Crystal record: CdMg2ZnSe2Te2 (Cmm2)

This crystal was built from CdZn3Se2Te2 (Cmm2; itself made from CdZn3Se4 by substitution) by replacing 66.7% of the Zn by Mg in an ordered pattern.

VASP relaxed the cell in PBE, with PBE PAW potentials (Mg, Zn, Se, Cd, Te), a 450 eV cutoff, Gaussian smearing of 0.02 eV. That geometry also served for the hybrid HSE06@PBE (GPAW). A copy was also relaxed with the machine-learned potential PET-OMAD-S+D3(BJ).

Computing times, on virtual CPUs of a shared server
Method | k-points | One run
PBE (VASP) | 4×4×4 | not given
HSE06@PBE (GPAW) | 2×2×2 | 85 s on 2 CPUs
PET-OMAD-S+D3(BJ) | n/a | under 1 s on 1 CPU
One run is the wall time to compute the 8-atom cell from scratch, at fixed geometry with those k-points, plus any analysis of its bands, orbitals and charges, which differs between methods.

Spin-orbit coupling is left out of the properties listed below, though the crystal holds Te.

The crystal is orthorhombic, Cmm2 (No. 35), with a = 8.790 Å, b = 8.845 Å, c = 6.181 Å. Its sites are Zn 2b (0, 1/2, 0.020); Mg 4c (1/4, 1/4, 0.477); Se 4d (0.261, 0, 0.251); Cd 2a (0, 0, 0.014); Te 4e (0, 0.261, 0.755).

Property | Method and value
Band gap (eV) | PBE gives 1.25, HSE06@PBE gives 2.02
Formation energy (eV/atom) | PBE gives −0.787, PET-OMAD-S+D3(BJ) gives −0.664
Volume per atom (Å³) | PBE gives 30.03, PET-OMAD-S+D3(BJ) gives 27.75
Bulk modulus (GPa) | PBE gives 41, PET-OMAD-S+D3(BJ) gives 48
Harmonic-mean electron mass (m_e) | PBE gives 0.130

In PBE the gap is direct; the valence edge is mainly Te p and Se p. Local-orbital PBE+D3(BJ) in the program CP2K has no result, as it failed a test of convergence.

At 0 K, PBE finds no imaginary vibration at the zone centre. Its PBE energy of mixing from CdZn3Se2Te2 and CdMg3Se2Te2 in the Cmm2 structure is +5 meV/atom.